Crystal record: K5PdAgO2 (P4/mmm)

K5PdAgO2 was derived from K5PtAuO2 (P4/mmm) by replacing Au by Ag, then replacing Pt by Pd.

Method
We optimised the atoms and lattice with plane-wave HSE06 in VASP, keeping the symmetry. For comparison we relaxed it with r2SCAN (VASP), the machine-learned potential MACE-MPA-0 and PBEsol (VASP).

Computing times, on virtual CPUs of a shared AMD EPYC server
Method | k-points | One run
HSE06 (VASP) | 3×3×2 | 6.4 min on 16 CPUs
PBEsol (VASP) | 5×5×3 | 2.2 min on 1 CPU
r2SCAN (VASP) | 5×5×3 | 4.6 min on 1 CPU
M06-2X (VASP) | 3×3×2 | 6.5 min on 8 CPUs
MACE-MPA-0 | n/a | under 1 s on 1 CPU
One run is the wall time to compute the 9-atom cell from scratch, at fixed geometry with those k-points, plus any analysis of its bands, orbitals and charges, which differs between methods. Semilocal runs correct the energies, forces and stresses of HSE06 (VASP) for a coarse k-mesh, and a single run's time leaves them out.

The HSE06 k-mesh is coarse, which can put its gap about 0.05 eV off.

Structure
The crystal is tetragonal (P4/mmm). Its primitive cell in extended XYZ format, in Å:
9
Lattice="0 3.7837 -3.7837 0 3.7837 3.7837 9.2916 0 0" pbc="T T T"
O 2.583 0 0
O 6.709 0 0
K 0 0 0
K 2.724 1.892 1.892
K 6.568 1.892 1.892
K 2.724 1.892 -1.892
K 6.568 1.892 -1.892
Pd 4.646 0 0
Ag 0 3.784 0

Properties
Property | Method and value
Band gap (eV) | HSE06 gives 1.00, r2SCAN gives 0.23, PBEsol gives 0.00
Formation energy (eV/atom) | HSE06 gives −0.670, r2SCAN gives −0.738, MACE-MPA-0 gives −0.739, PBEsol gives −0.641
Volume per atom (Å³) | HSE06 gives 29.56, r2SCAN gives 28.99, MACE-MPA-0 gives 30.37, PBEsol gives 28.52
Bulk modulus (GPa) | MACE-MPA-0 gives 16
Shear modulus (GPa) | MACE-MPA-0 gives 10
Debye temperature from elasticity (K) | MACE-MPA-0 gives 205
Highest TO phonon at Γ (cm⁻¹) | MACE-MPA-0 gives 420, PBEsol gives 473

In HSE06 the valence edge is mainly Pd d and O p. mBJ in the program VASP has no result, as it failed a test of convergence.

Stability
At 0 K, PBEsol finds no imaginary vibration at the zone centre.